Relaxed structures: ZrAl3

In ZrAl3, every Al atom was replaced by Zn or Ga. Each began in the structure of ZrAl3, and the atoms and the lattice relaxed within its symmetry.

ZrZn3 (I4/mmm), held on the lattice of ZrAl3, relaxed in r2SCAN (VASP):
{"group": "I4/mmm", "cell": {"a": 3.998, "c": 17.215}, "sites": [["Zn", "4c", 0, 0.5, 0], ["Zn", "4d", 0, 0.5, 0.25], ["Zn", "4e", 0, 0, 0.3554], ["Zr", "4e", 0, 0, 0.1234]]}
